Relaxed structures: WMo3S8

Shear strain was applied to WMo3S8 between [100] and [010]. The strain is the decrease of the right angle between them, in hundredths of a radian. Indices refer to the conventional cell of the ordered crystal (Pmm2). On the hexagonal axes of the simpler crystal in which Mo and W aren't told apart, [010] is of the type <0001> and [100] is of the type <11-20>. Only the atoms relaxed in the strained cells.

WMo3S8 (Pmm2), +1.8% shear strain between [100] and [010], relaxed in PBE+D3(BJ):
{"group": "P2", "cell": {"a": 3.151, "b": 5.458, "c": 12.103, "beta": 91.03}, "sites": [["Mo", "1a", 0, 0.1684, 0], ["Mo", "1b", 0, 0.8326, 0.5], ["Mo", "1d", 0.5, 0.3325, 0.5], ["S", "2e", 0.0084, 0.1659, 0.6293], ["S", "2e", 0.0085, 0.8341, 0.1297], ["S", "2e", 0.4915, 0.3342, 0.8702], ["S", "2e", 0.4916, 0.6658, 0.3707], ["W", "1c", 0.5, 0.6665, 0]]}

WMo3S8 (Pmm2), +3.6% shear strain between [100] and [010], relaxed in PBE+D3(BJ):
{"group": "P2", "cell": {"a": 3.151, "b": 5.458, "c": 12.105, "beta": 92.06}, "sites": [["Mo", "1a", 0, 0.1713, 0], ["Mo", "1b", 0, 0.8296, 0.5], ["Mo", "1d", 0.5, 0.3296, 0.5], ["S", "2e", 0.0169, 0.163, 0.6293], ["S", "2e", 0.0171, 0.8371, 0.1297], ["S", "2e", 0.483, 0.3371, 0.8702], ["S", "2e", 0.483, 0.6629, 0.3707], ["W", "1c", 0.5, 0.6694, 0]]}

WMo3S8 (Pmm2), +5.4% shear strain between [100] and [010], relaxed in PBE+D3(BJ):
{"group": "P2", "cell": {"a": 3.152, "b": 5.458, "c": 12.107, "beta": 93.09}, "sites": [["Mo", "1a", 0, 0.1756, 0], ["Mo", "1b", 0, 0.8254, 0.5], ["Mo", "1d", 0.5, 0.3253, 0.5], ["S", "2e", 0.0255, 0.1587, 0.6293], ["S", "2e", 0.0257, 0.8414, 0.1298], ["S", "2e", 0.4743, 0.3414, 0.8702], ["S", "2e", 0.4744, 0.6586, 0.3707], ["W", "1c", 0.5, 0.6737, 0]]}
